Orthorhombic Ti2GeSi from first principles

This crystal was built from Ni2GeSi (Pmn21) by replacing Ni by Ti.

Method
We optimised the atoms and lattice with plane-wave r2SCAN in our DFT code, keeping the symmetry. For comparison we relaxed it with PBEsol (our DFT code).

Computing times, on virtual CPUs of a shared AMD EPYC server
Method | k-points | One run
r2SCAN (our DFT code) | 12×8×7 | 2.3 min on 1 CPU
PBEsol (our DFT code) | 12×8×7 | 90 s on 1 CPU
SCAN (VASP) | 12×8×7 | not given
HSE06 (our DFT code) | 10×7×6 | 78 s on 8 CPUs
One run is the wall time to compute the 8-atom cell from scratch, at fixed geometry with those k-points, plus any analysis of its bands, orbitals and charges, which differs between methods.

To within 0.02 Å, the relaxed crystal has the higher symmetry P-6m2. In a test of crystals so near a higher symmetry, about one in twenty had stopped over 1 meV per atom short of its minimum. The resistivity is only the part that phonons cause in a perfect, ordered crystal, by the Boltzmann equation with harmonic phonons and no thermal expansion. In tests, half of 74 compounds measured 1.1 to 2 times r2SCAN's value, or 1.2 to 2.1 times PBEsol's, in part from their defects. A quarter measured more, carbides often several times as much, and a few about a third less than was computed. The mean over directions is the inverse of the mean conductivity, and is near a polycrystal's value.

Properties
Method | Formation energy (eV/atom) | Volume per atom (Å³) | Resistivity from phonons at 300 K (mean over directions), in μΩ cm | Bulk modulus (GPa)
r2SCAN | −0.451 | 17.47 | 23.3 | n/a
PBEsol | −0.442 | 16.91 | 31.6 | 117

It has no band gap in r2SCAN, and the states at the Fermi level are mainly Ti d. It has none in HSE06 either.

Stability
At 0 K, r2SCAN finds no imaginary vibration in a supercell of 128 atoms.

Structure
data_Ti2GeSi
_symmetry_space_group_name_H-M 'Amm2'
_symmetry_Int_Tables_number 38
_cell_length_a 6.393
_cell_length_b 3.555
_cell_length_c 6.152
_cell_angle_alpha 90
_cell_angle_beta 90
_cell_angle_gamma 90
loop_
_atom_site_label
_atom_site_fract_x
_atom_site_fract_y
_atom_site_fract_z
Si1 0 0 0.3959
Ti1 0.2458 0 0.0625
Ge1 0.5 0 0.729